Crystal record: Sr2ZnOsO6 (P4/mmm)

Sr2ZnOsO6 was built from Sr2FeOsO6 (I4/mmm) by rearranging the Fe and Os atoms into a pattern of space group P4/mmm, then replacing Fe by Zn.

How was it computed?
VASP relaxed the cell in PBE, with PBE PAW potentials (O, Zn, Sr_sv, Os), a 520 eV cutoff, Gaussian smearing of 0.1 eV. That geometry also served for r2SCAN+rVV10 (VASP). A copy was also relaxed with the machine-learned potential PET-OMat-S.

Computing times, on virtual CPUs of a shared server
Method | k-points | One run
PBE (VASP) | 5×5×8 | 68 s on 4 CPUs
r2SCAN+rVV10 (VASP) | 5×5×8 | 7.1 min on 4 CPUs
PET-OMat-S | n/a | under 1 s on 1 CPU
One run is the wall time to compute the 10-atom cell from scratch, at fixed geometry with those k-points, plus any analysis of its bands, orbitals and charges, which differs between methods.

A machine-learned potential finds that this structure, once disturbed, distorts and gains at least 41 meV per atom. The density of states is a broadened average over interpolated bands, and can be 20% or more from the value at the Fermi level itself.

What does the calculation predict?
Property | Method and value
Formation energy (eV/atom) | PBE gives −1.823
Volume per atom (Å³) | PBE gives 13.06, PET-OMat-S gives 13.06
Bulk modulus (GPa) | PET-OMat-S gives 116
Density of states at E_F (states/eV per atom) | PBE gives 0.61, r2SCAN+rVV10 gives 0.53

It has no band gap in PBE, and the states at the Fermi level are mainly Os d and O p.

What is known of its stability?
At 0 K, PET-OMat-S finds it unstable, with imaginary vibration at the zone centre (down to 136i cm⁻¹).

Where are the atoms?
Tetragonal, P4/mmm (No. 123), with a = 5.798 Å, c = 3.885 Å
O 4j (0.234, 0.234, 0), 1d (1/2, 1/2, 1/2), 1b (0, 0, 1/2)
Zn 1c (1/2, 1/2, 0)
Os 1a (0, 0, 0)
Sr 2e (0, 1/2, 1/2)